Hf2IrAl5 (C2/m)

Hf2IrAl5 was derived from Ti2CoAl5 (C2/m; itself made from Al by substitution) by replacing Co by Ir, then replacing Ti by Hf.

Structure relaxed by r2SCAN in our DFT code. Relaxed separately: the hybrid HSE06 (our DFT code), PBEsol (our DFT code) and the machine-learned potential PET-OMat-S.

Computing times, on virtual CPUs of a shared AMD EPYC server
Method | k-points | One run
r2SCAN (our DFT code) | 8×8×9 | 2 min on 1 CPU
r2SCAN (VASP) | 8×8×9 | not given
PBEsol (our DFT code) | 8×8×9 | 80 s on 1 CPU
v2-sregTM (VASP) | 8×8×9 | not given
r2SCAN+D3(BJ)-ATM (our DFT code) | 8×8×9 | 63 s on 1 CPU
HSE03 (our DFT code) | 7×7×7 | 49 s on 6 CPUs
HSE06 (our DFT code) | 7×7×7 | 50 s on 6 CPUs
PET-OMat-S | n/a | under 1 s on 1 CPU
One run is the wall time to compute the 8-atom cell from scratch, at fixed geometry with those k-points, plus any analysis of its bands, orbitals and charges, which differs between methods.

A machine-learned potential finds that this structure, once disturbed, distorts and gains at least 106 meV per atom. HSE06 tends to make a metal's bands too wide and its moments too large, so a GGA is often nearer to measurement. The density of states is a broadened average over interpolated bands, and can be 20% or more from the value at the Fermi level itself.

Property | r2SCAN | HSE06 | PBEsol | PET-OMat-S
Formation energy (eV/atom) | −0.381 | −0.397 | −0.352 | −0.359
Volume per atom (Å³) | 16.82 | 16.96 | 16.68 | 17.24
Bulk modulus (GPa) | n/a | 128 | n/a | 120
Density of states at E_F (states/eV per atom) | 0.40 | 0.32 | 0.44 | n/a
Shear modulus (GPa) | n/a | 64 | n/a | 46
Debye temperature from elasticity (K) | n/a | 357 | n/a | 306
Highest phonon at Γ (cm⁻¹) | n/a | n/a | 379 | 363

It has no band gap in r2SCAN. It has none in HSE03 or HSE06 either.

At 0 K, PBEsol finds it unstable, with imaginary vibration at the zone centre (down to 69i cm⁻¹).

The crystal is monoclinic, C2/m (No. 12), with a = 9.746 Å, b = 5.926 Å, c = 5.670 Å, β = 124.7°. Its sites are Al 2a (0, 0, 0), 4e (1/4, 1/4, 0), 2b (0, 1/2, 0), 2d (0, 1/2, 1/2); Hf 4f (1/4, 1/4, 1/2); Ir 2c (0, 0, 1/2).